Crystal record: NiRhCuAl (F-43m)

This crystal was modelled from NiAgCuAl (F-43m; itself made from Cu3Al by substitution) by replacing Ag by Pt, then replacing Pt by Rh.

Structure relaxed by PBE in the program Quantum ESPRESSO. Relaxed separately: the machine-learned potential MACE-MPA-0.

Computing times, on virtual CPUs of a shared server
Method | k-points | One run
PBE (Quantum ESPRESSO) | 11×11×11 | 82 s on 2 CPUs
MACE-MPA-0 | n/a | under 1 s on 1 CPU
One run is the wall time to compute the 4-atom cell from scratch, at fixed geometry with those k-points, plus any analysis of its bands, orbitals and charges, which differs between methods.

A machine-learned potential finds that this structure, once disturbed, distorts and gains at least 23 meV per atom. The density of states is a broadened average over interpolated bands, and can be 20% or more from the value at the Fermi level itself. The orbitals' densities at the program's own Fermi level add up to more than the PBE density of states. Two such values in three are over 10% too low, and some by half. The properties listed below are for a state with no moment on Ni. The Fermi velocity is from interpolated bands, which at times puts it 10 to 20% too low.

data_NiRhCuAl
_symmetry_space_group_name_H-M 'F-43m'
_symmetry_Int_Tables_number 216
_cell_length_a 5.878
_cell_length_b 5.878
_cell_length_c 5.878
_cell_angle_alpha 90
_cell_angle_beta 90
_cell_angle_gamma 90
loop_
_atom_site_label
_atom_site_fract_x
_atom_site_fract_y
_atom_site_fract_z
Al1 0 0 0
Ni1 0 0 0.5
Cu1 0.25 0.25 0.25
Rh1 0.25 0.25 0.75

Formation energy (eV/atom): PBE gives −0.354, MACE-MPA-0 gives −0.362
Volume per atom (Å³): PBE gives 12.69, MACE-MPA-0 gives 12.73
Bulk modulus (GPa): MACE-MPA-0 gives 165
Density of states at E_F (states/eV per atom): PBE gives 0.72
Mean Fermi velocity (10⁵ m/s): PBE gives 3.3

It has no band gap in PBE, and the states at the Fermi level are mainly Ni d and Rh d.

At 0 K, MACE-MPA-0 finds it unstable, with imaginary vibration in a supercell of 32 atoms (down to 30i cm⁻¹).